Relaxed structures: CdHg2STe2

Films of CdHg2STe2 with (100) faces were cut to different thicknesses. Each has the bulk's composition, and bare surfaces. Indices refer to the conventional cell of the ordered crystal (Imm2). On the tetragonal axes of the simpler crystal in which Cd and Hg aren't told apart, (100) is of the type {100}. The in-plane lattice was held at the bulk's, and all atoms relaxed.

CdHg2STe2 (Imm2), relaxed in r2SCAN:
{"group": "Imm2", "cell": {"a": 4.507, "b": 4.513, "c": 18.857}, "sites": [["Cd", "2a", 0, 0, 0.3469], ["Hg", "2a", 0, 0, 0.6671], ["Hg", "2a", 0, 0, 0.9873], ["S", "2b", 0, 0.5, 0.915], ["Te", "2b", 0, 0.5, 0.257], ["Te", "2b", 0, 0.5, 0.5767]]}

The (100) surface of CdHg2STe2 (Imm2), 4.5 Å film, relaxed in r2SCAN:
12
Lattice="18.8575 0 0 0 4.513 0 0 0 15.2314" pbc="T T F"
Te 14.048 0 5.669
Te 2.149 0 5.926
Cd 15.408 2.256 6.54
Hg 18.552 0 7.19
Hg 3.052 2.256 7.302
S 8.078 0 7.419
S 17.507 2.256 7.812
Hg 12.481 0 7.929
Hg 9.124 2.256 8.041
Cd 5.979 0 8.691
Te 11.578 2.256 9.306
Te 4.619 2.256 9.563

The (100) surface of CdHg2STe2 (Imm2), 4.5 Å film, relaxed in PBEsol:
12
Lattice="18.7001 0 0 0 4.4659 0 0 0 15.2314" pbc="T T F"
Te 13.921 0 5.667
Te 2.139 0 5.937
Cd 15.281 2.233 6.527
Hg 18.393 0 7.18
Hg 3.036 2.233 7.305
S 8.006 0 7.43
S 17.356 2.233 7.802
Hg 12.386 0 7.926
Hg 9.043 2.233 8.051
Cd 5.931 0 8.704
Te 11.489 2.233 9.295
Te 4.571 2.233 9.564

The (100) surface of CdHg2STe2 (Imm2), 6.7 Å film, relaxed in r2SCAN:
18
Lattice="18.8575 0 0 0 4.513 0 0 0 17.4629" pbc="T T F"
Te 1.319 0 6.173
Te 14.349 0 6.207
S 7.904 0 6.542
Hg 2.743 2.256 6.917
Hg 9.004 2.256 6.998
Cd 15.735 2.256 6.995
Hg 0.17 0 8.731
Cd 6.621 0 8.731
Hg 13.061 0 8.731
Te 4.859 2.256 8.731
Te 11.226 2.256 8.731
S 17.529 2.256 8.731
Hg 2.743 2.256 10.546
Hg 9.004 2.256 10.465
Cd 15.735 2.256 10.468
S 7.904 0 10.921
Te 1.319 0 11.29
Te 14.349 0 11.256

The (100) surface of CdHg2STe2 (Imm2), 6.7 Å film, relaxed in PBEsol:
18
Lattice="18.7001 0 0 0 4.4659 0 0 0 17.4629" pbc="T T F"
Te 1.319 0 6.198
Te 14.217 0 6.232
S 7.834 0 6.548
Hg 2.736 2.233 6.94
Hg 8.923 2.233 7.017
Cd 15.593 2.233 7.028
Hg 0.157 0 8.731
Cd 6.577 0 8.731
Hg 12.93 0 8.731
Te 4.841 2.233 8.731
Te 11.133 2.233 8.731
S 17.393 2.233 8.731
Hg 8.923 2.233 10.446
Cd 15.593 2.233 10.435
Hg 2.736 2.233 10.522
S 7.834 0 10.915
Te 14.217 0 11.231
Te 1.319 0 11.265

The (100) surface of CdHg2STe2 (Imm2), 8.9 Å film, relaxed in r2SCAN:
24
Lattice="18.8575 0 0 0 4.513 0 0 0 19.6943" pbc="T T F"
Te 14.772 0 6.177
S 7.706 0 6.309
Te 1.207 0 6.366
Hg 8.75 2.256 6.795
Hg 2.627 2.256 7.184
Cd 15.9 2.256 7.351
Hg 12.806 0 8.129
Te 11.086 2.256 8.375
Cd 6.44 0 8.497
Hg 0.117 0 8.92
Te 4.774 2.256 8.907
S 17.532 2.256 9.214
S 8.103 0 10.481
Te 14.203 0 10.787
Hg 9.545 2.256 10.774
Cd 15.869 2.256 11.198
Te 1.657 0 11.32
Hg 3.377 2.256 11.565
Cd 6.471 0 12.344
Hg 12.055 0 12.51
Hg 18.179 0 12.9
Te 10.636 2.256 13.328
S 17.135 2.256 13.386
Te 5.343 2.256 13.517

The (100) surface of CdHg2STe2 (Imm2), 8.9 Å film, relaxed in PBEsol:
24
Lattice="18.7001 0 0 0 4.4659 0 0 0 19.6943" pbc="T T F"
Te 14.608 0 6.199
Te 1.233 0 6.383
S 7.634 0 6.351
Hg 8.681 2.233 6.838
Hg 2.633 2.233 7.205
Cd 15.736 2.233 7.36
Hg 12.691 0 8.181
Te 10.986 2.233 8.413
Cd 6.405 0 8.537
Hg 0.1 0 8.905
Te 4.75 2.233 8.936
S 17.392 2.233 9.18
S 8.042 0 10.514
Te 14.1 0 10.759
Hg 9.451 2.233 10.789
Cd 15.756 2.233 11.158
Te 1.636 0 11.282
Hg 3.341 2.233 11.513
Cd 6.386 0 12.334
Hg 11.983 0 12.489
Hg 18.031 0 12.857
Te 10.583 2.233 13.312
S 16.985 2.233 13.343
Te 5.258 2.233 13.495

The (100) surface of CdHg2STe2 (Imm2), 11.2 Å film, relaxed in r2SCAN:
30
Lattice="18.8575 0 0 0 4.513 0 0 0 21.9257" pbc="T T F"
Te 1.35 0 6.1
Te 14.352 0 6.163
S 7.755 0 6.575
Hg 2.731 2.256 6.946
Hg 8.803 2.256 6.989
Cd 15.611 2.256 7.149
Hg 12.83 0 8.516
Hg 18.845 0 8.528
Te 11.075 2.256 8.633
Te 4.858 2.256 8.719
Cd 6.582 0 8.834
S 17.452 2.256 8.813
Te 1.453 0 10.963
S 8 0 10.963
Te 14.346 0 10.963
Hg 3.141 2.256 10.963
Hg 9.503 2.256 10.963
Cd 16.073 2.256 10.963
Cd 6.582 0 13.091
S 17.452 2.256 13.113
Te 4.858 2.256 13.206
Te 11.075 2.256 13.292
Hg 12.83 0 13.41
Hg 18.845 0 13.398
Cd 15.611 2.256 14.776
Hg 8.803 2.256 14.937
Hg 2.731 2.256 14.98
S 7.755 0 15.351
Te 1.35 0 15.826
Te 14.352 0 15.763

The (100) surface of CdHg2STe2 (Imm2), 11.2 Å film, relaxed in PBEsol:
30
Lattice="18.7001 0 0 0 4.4659 0 0 0 21.9257" pbc="T T F"
Te 1.35 0 6.147
Te 14.22 0 6.21
S 7.688 0 6.605
Hg 2.726 2.233 6.984
Hg 8.736 2.233 7.031
Cd 15.47 2.233 7.2
Hg 12.713 0 8.549
Hg 18.679 0 8.553
Te 10.984 2.233 8.666
Te 4.828 2.233 8.75
S 17.312 2.233 8.836
Cd 6.532 0 8.85
Te 1.441 0 10.963
S 7.939 0 10.963
Te 14.224 0 10.963
Hg 3.114 2.233 10.963
Hg 9.396 2.233 10.963
Cd 15.934 2.233 10.963
Cd 6.532 0 13.076
S 17.312 2.233 13.09
Te 4.828 2.233 13.176
Te 10.984 2.233 13.26
Hg 12.713 0 13.377
Hg 18.679 0 13.373
Cd 15.47 2.233 14.726
Hg 2.726 2.233 14.942
Hg 8.736 2.233 14.895
S 7.688 0 15.321
Te 14.22 0 15.716
Te 1.35 0 15.778
